Relaxed structures: Cu2Ga2S3Se

In Cu2Ga2S3Se, every Ga atom was replaced by Al or In. Each began in the structure of Cu2Ga2S3Se, and the atoms and the lattice relaxed within its symmetry.

Cu2Ga2S3Se (C2), relaxed in vdW-DF-C09 (SIESTA):
{"group": "C2", "cell": {"a": 11.982, "b": 5.379, "c": 5.404, "beta": 116.5}, "sites": [["Cu", "4c", 0.1333, 0.1375, 0.3665], ["Ga", "4c", 0.1266, 0.6159, 0.8821], ["S", "2a", 0, 0.3657, 0], ["S", "4c", 0.2498, 0.3707, 0.7472], ["Se", "2b", 0, 0.8862, 0.5]]}

Cu2Al2S3Se (C2), relaxed in vdW-DF-C09 (SIESTA):
{"group": "C2", "cell": {"a": 11.918, "b": 5.363, "c": 5.366, "beta": 116.42}, "sites": [["Al", "4c", 0.1272, 0.6154, 0.8831], ["Cu", "4c", 0.1331, 0.1379, 0.366], ["S", "2a", 0, 0.374, 0], ["S", "4c", 0.2498, 0.3702, 0.7543], ["Se", "2b", 0, 0.8789, 0.5]]}

Cu2In2S3Se (C2), relaxed in vdW-DF-C09 (SIESTA):
{"group": "C2", "cell": {"a": 12.612, "b": 5.573, "c": 5.585, "beta": 116.19}, "sites": [["Cu", "4c", 0.1328, 0.8639, 0.9005], ["In", "4c", 0.1262, 0.3843, 0.3719], ["S", "2a", 0, 0.6617, 0], ["S", "4c", 0.25, 0.6284, 0.781], ["Se", "2b", 0, 0.0852, 0.5]]}

Cu2In2S3Se (C2), held on the lattice of Cu2Ga2S3Se, relaxed in PBEsol (GPAW):
{"group": "C2", "cell": {"a": 11.953, "b": 5.371, "c": 5.386, "beta": 116.59}, "sites": [["Cu", "4c", 0.133, 0.1345, 0.3602], ["In", "4c", 0.1257, 0.6177, 0.8744], ["S", "2a", 0, 0.3425, 0], ["S", "4c", 0.2497, 0.3657, 0.7195], ["Se", "2b", 0, 0.9219, 0.5]]}

Cu2In2S3Se (C2), held on the lattice of Cu2Ga2S3Se, relaxed in vdW-DF-C09 (SIESTA):
{"group": "C2", "cell": {"a": 11.981, "b": 5.379, "c": 5.402, "beta": 116.48}, "sites": [["Cu", "4c", 0.1327, 0.1294, 0.331], ["In", "4c", 0.1275, 0.6233, 0.8574], ["S", "2a", 0, 0.3617, 0], ["S", "4c", 0.2473, 0.3456, 0.7122], ["Se", "2b", 0, 0.9417, 0.5]]}
